Computed properties of TiMoCo2Si2 (Pmc21)

The starting structure is that of VCoSi (Pnma), with V replaced by equal parts of Ti and Mo in one ordered arrangement.

How was it computed?
VASP relaxed the cell in PBEsol, with PBE PAW potentials (Si, Ti_sv, Co, Mo_sv), a 450 eV cutoff, Gaussian smearing of 0.02 eV. A copy was also relaxed with the machine-learned potential PET-OMat-S.

Computing times, on virtual CPUs of a shared server
Method | k-points | One run
PBEsol (VASP) | 7×4×4 | 4.2 min on 2 CPUs
PET-OMat-S | n/a | under 1 s on 1 CPU
One run is the wall time to compute the 12-atom cell from scratch, at fixed geometry with those k-points, plus any analysis of its bands, orbitals and charges, which differs between methods.

The properties listed below are for a state with no moment on Co.

Where are the atoms?
{"space_group": "Pmc21 (No. 26)", "abc_angstrom": [3.589, 6.866, 6.03], "angles": [90, 90, 90], "sites": [["Si", "2b", 0.5, 0.3672, 0.2303], ["Si", "2a", 0, 0.1283, 0.772], ["Ti", "2a", 0, 0.5684, 0.0216], ["Co", "2b", 0.5, 0.6849, 0.3576], ["Co", "2a", 0, 0.1905, 0.1418], ["Mo", "2b", 0.5, 0.0689, 0.4767]]}

What does the calculation predict?
Property | PBEsol | PET-OMat-S
Formation energy (eV/atom) | −0.764 | −0.688
Volume per atom (Å³) | 12.38 | 12.76
Bulk modulus (GPa) | 231 | 208
Highest TO phonon at Γ (cm⁻¹) | 476 | 460

It has no band gap in PBEsol.

What is known of its stability?
At 0 K, PBEsol finds no imaginary vibration at the zone centre.